Relaxed structures: CuSbF2Cl2

In CuSbF2Cl2, every Cl atom was replaced by Br or I. Each began in the structure of CuSbF2Cl2, and the atoms and the lattice relaxed within its symmetry.

CuSbF2I2 (P4mm), unstable to distortion according to a learned potential, relaxed in PBE+D3(BJ) (VASP):
{"group": "P4mm", "cell": {"a": 3.918, "c": 8.747}, "sites": [["Cu", "1b", 0.5, 0.5, 0.3305], ["F", "2c", 0, 0.5, 0.9575], ["I", "1a", 0, 0, 0.2737], ["I", "1b", 0.5, 0.5, 0.6307], ["Sb", "1a", 0, 0, 0.8501]]}

CuSbF2Br2 (P4mm), held on the lattice of CuSbF2Cl2, relaxed in PBE+D3(BJ) (VASP):
{"group": "P4mm", "cell": {"a": 3.657, "c": 7.985}, "sites": [["Br", "1a", 0, 0, 0.2968], ["Br", "1b", 0.5, 0.5, 0.626], ["Cu", "1b", 0.5, 0.5, 0.3091], ["F", "2c", 0, 0.5, 0.9692], ["Sb", "1a", 0, 0, 0.8298]]}
